Relaxed structures: Ge5S2Se2Te

Films of Ge5S2Se2Te with (010) faces were cut to different thicknesses. Each has the bulk's composition, and bare surfaces. Indices refer to the conventional cell of the ordered crystal (Cm). The in-plane lattice was held at the bulk's, and all atoms relaxed.

Ge5S2Se2Te (Cm), relaxed in rev-vdW-DF2 (CP2K):
{"group": "Cm", "cell": {"a": 14.108, "b": 3.997, "c": 9.733, "beta": 119.46}, "sites": [["Ge", "2a", 0.0183, 0, 0.016], ["Ge", "2a", 0.1079, 0.5, 0.3872], ["Ge", "2a", 0.2083, 0, 0.8113], ["Ge", "2a", 0.3167, 0.5, 0.2197], ["Ge", "2a", 0.4237, 0, 0.5965], ["S", "2a", 0.1792, 0, 0.2916], ["S", "2a", 0.4886, 0.5, 0.4896], ["Se", "2a", 0.0852, 0.5, 0.8975], ["Se", "2a", 0.3808, 0, 0.0981], ["Te", "2a", 0.2915, 0.5, 0.6924]]}

The (010) surface of Ge5S2Se2Te (Cm), 3.9 Å film, relaxed in PBEsol (our DFT code):
20
Lattice="12.0633 -0.0039 0 -2.3485 9.2504 0 0 0 14.9592" pbc="T T F"
Te 7.541 3.616 6.256
Ge 10.18 2.771 6.366
Se 9.103 7.355 6.516
Ge -0.505 6.527 6.64
Ge 6.063 8.395 6.581
Se 0.927 1.84 6.676
Ge 3.329 0.936 6.849
Ge 4.599 4.673 6.798
S 3.806 9.168 7.041
S 2.356 5.577 7.109
S 9.562 0.95 7.851
S -1.052 4.545 7.918
Ge 8.186 5.559 8.11
Ge 11.805 0.046 8.161
Ge 6.701 1.9 8.319
Se 5.784 6.464 8.283
Se 4.246 2.731 8.443
Ge 1.206 3.772 8.378
Ge 2.974 7.398 8.593
Te 0.335 8.243 8.703

The (010) surface of Ge5S2Se2Te (Cm), 3.9 Å film, relaxed in rev-vdW-DF2 (CP2K):
20
Lattice="12.6039 0.1926 0 -2.3031 9.456 0 0 0 14.9592" pbc="T T F"
Te 7.988 3.835 6.219
Ge 10.653 2.985 6.296
Se 9.667 7.694 6.549
Ge 6.401 8.717 6.526
Ge -0.455 6.693 6.617
Se 1.033 1.902 6.745
Ge 4.818 4.872 6.738
Ge 3.47 1.004 6.832
S 4.17 9.486 7.07
S 2.607 5.784 7.158
S 10.06 1.152 7.801
S -0.98 4.662 7.89
Ge 8.62 5.828 8.127
Ge 12.271 0.24 8.222
Se 6.184 6.726 8.214
Ge 6.999 2.061 8.342
Se 4.517 2.87 8.41
Ge 1.251 3.892 8.433
Ge 3.2 7.617 8.664
Te 0.535 8.466 8.74

The (010) surface of Ge5S2Se2Te (Cm), 5.9 Å film, relaxed in PBEsol (our DFT code):
30
Lattice="12.0633 -0.0039 0 -2.3485 9.2504 0 0 0 16.9184" pbc="T T F"
Te 7.666 3.638 6.36
Ge 3.182 1.152 6.547
Se 0.973 1.918 6.569
Ge 4.501 4.742 6.603
Ge -0.767 6.358 6.644
Se 9.174 7.369 6.605
S 2.471 5.601 6.717
Ge 6.037 8.436 6.67
S 3.951 9.174 6.716
Ge 10.011 2.712 6.765
S 9.359 0.838 8.459
Ge 6.83 1.724 8.459
Se 4.147 2.788 8.459
Ge 1.517 3.761 8.459
S 10.829 4.515 8.459
Ge 8.302 5.506 8.459
Se 5.657 6.393 8.459
Ge 3.107 7.357 8.459
Te 0.377 8.275 8.459
Ge -2.325 9.219 8.459
Ge 10.011 2.712 10.154
S 2.471 5.601 10.201
Ge 6.037 8.436 10.249
S 3.951 9.174 10.203
Se 0.973 1.918 10.35
Ge 4.501 4.742 10.316
Ge -0.767 6.358 10.275
Se 9.174 7.369 10.313
Ge 3.182 1.152 10.371
Te 7.666 3.638 10.558

The (010) surface of Ge5S2Se2Te (Cm), 5.9 Å film, relaxed in rev-vdW-DF2 (CP2K):
30
Lattice="12.6039 0.1926 0 -2.3031 9.456 0 0 0 16.9184" pbc="T T F"
Te 8.144 3.898 6.287
Ge 3.331 1.227 6.519
Se 1.11 2.064 6.512
Ge 4.756 4.966 6.55
S 2.758 5.892 6.642
Ge -0.726 6.495 6.577
Se 9.743 7.743 6.55
Ge 6.398 8.757 6.605
S 6.638 0.104 6.66
Ge 10.495 2.901 6.716
S 9.786 0.954 8.459
Ge 7.121 1.878 8.459
Se 4.362 2.848 8.459
Ge 1.542 3.812 8.459
S 11.377 4.728 8.459
Ge 8.717 5.75 8.459
Se 5.994 6.61 8.459
Ge 3.331 7.572 8.459
Te 0.491 8.415 8.459
Ge 10.254 9.534 8.459
Ge 10.495 2.901 10.203
S 6.638 0.104 10.258
S 2.758 5.892 10.276
Ge -0.726 6.495 10.342
Ge 6.398 8.757 10.313
Ge 3.331 1.227 10.399
Se 1.11 2.064 10.407
Ge 4.756 4.966 10.369
Se 9.743 7.743 10.368
Te 8.144 3.898 10.632

The (010) surface of Ge5S2Se2Te (Cm), 7.8 Å film, relaxed in PBEsol (our DFT code):
40
Lattice="12.0633 -0.0039 0 -2.3485 9.2504 0 0 0 18.8777" pbc="T T F"
Te 7.538 3.551 6.231
Se 9.128 7.425 6.424
Se 0.938 1.963 6.528
Ge 10.134 2.755 6.636
Ge -0.626 6.405 6.574
Ge 6.084 8.41 6.636
Ge 3.307 1.15 6.659
Ge 4.586 4.655 6.736
S 3.805 9.078 6.815
S 2.363 5.567 6.856
Ge 11.904 0.053 8.102
S 9.51 0.897 8.143
Ge 8.203 5.549 8.054
Ge 6.69 1.769 8.225
S -1.101 4.585 8.172
Ge 1.329 3.808 8.293
Se 5.752 6.415 8.293
Ge 2.993 7.345 8.406
Te 0.38 8.32 8.403
Se 4.229 2.767 8.472
Se 9.086 7.39 10.406
Ge 10.199 2.718 10.471
Te 7.586 3.693 10.475
Se 0.895 1.792 10.585
Ge 6.186 8.431 10.584
S 2.304 5.524 10.735
Ge -0.516 6.396 10.653
S 3.756 9.208 10.706
Ge 3.346 0.926 10.824
Ge 4.698 4.68 10.776
S 9.569 0.939 12.022
Ge 11.792 0.027 12.141
S -1.052 4.455 12.063
Ge 1.227 3.787 12.242
Ge 8.165 5.773 12.219
Ge 2.928 7.382 12.241
Ge 6.58 1.777 12.303
Se 5.795 6.586 12.349
Se 4.271 2.802 12.454
Te 0.332 8.178 12.647

The (010) surface of Ge5S2Se2Te (Cm), 7.8 Å film, relaxed in rev-vdW-DF2 (CP2K):
40
Lattice="12.6039 0.1926 0 -2.3031 9.456 0 0 0 18.8777" pbc="T T F"
Te 7.99 3.772 6.174
Se 9.683 7.76 6.393
Se 1.052 2.053 6.5
Ge 10.618 2.96 6.527
Ge -0.576 6.553 6.478
Ge 6.425 8.728 6.529
Ge 3.438 1.221 6.556
Ge 4.821 4.885 6.64
S 2.624 5.781 6.846
S 4.162 9.412 6.8
Ge 8.624 5.817 8.041
Ge 12.377 0.2 8.104
S 10.014 1.083 8.052
S -1.031 4.7 8.093
Ge 6.979 1.928 8.215
Se 6.141 6.705 8.21
Ge 1.39 3.9 8.286
Te 0.568 8.545 8.328
Se 4.497 2.909 8.375
Ge 3.213 7.574 8.421
Ge 10.667 2.942 10.457
Te 8.022 3.913 10.55
Se 9.647 7.734 10.502
Ge 6.54 8.724 10.592
Se 0.991 1.881 10.668
Ge -0.475 6.56 10.663
Ge 3.473 0.993 10.836
Ge 4.924 4.831 10.773
S 2.56 5.715 10.825
S 4.119 9.525 10.785
S 10.077 1.149 12.032
S -0.988 4.588 12.078
Ge 12.274 0.253 12.238
Ge 1.274 3.903 12.349
Ge 8.589 6.045 12.322
Ge 6.878 1.921 12.4
Se 6.202 6.878 12.378
Ge 3.164 7.592 12.35
Se 4.533 2.936 12.485
Te 0.536 8.404 12.703
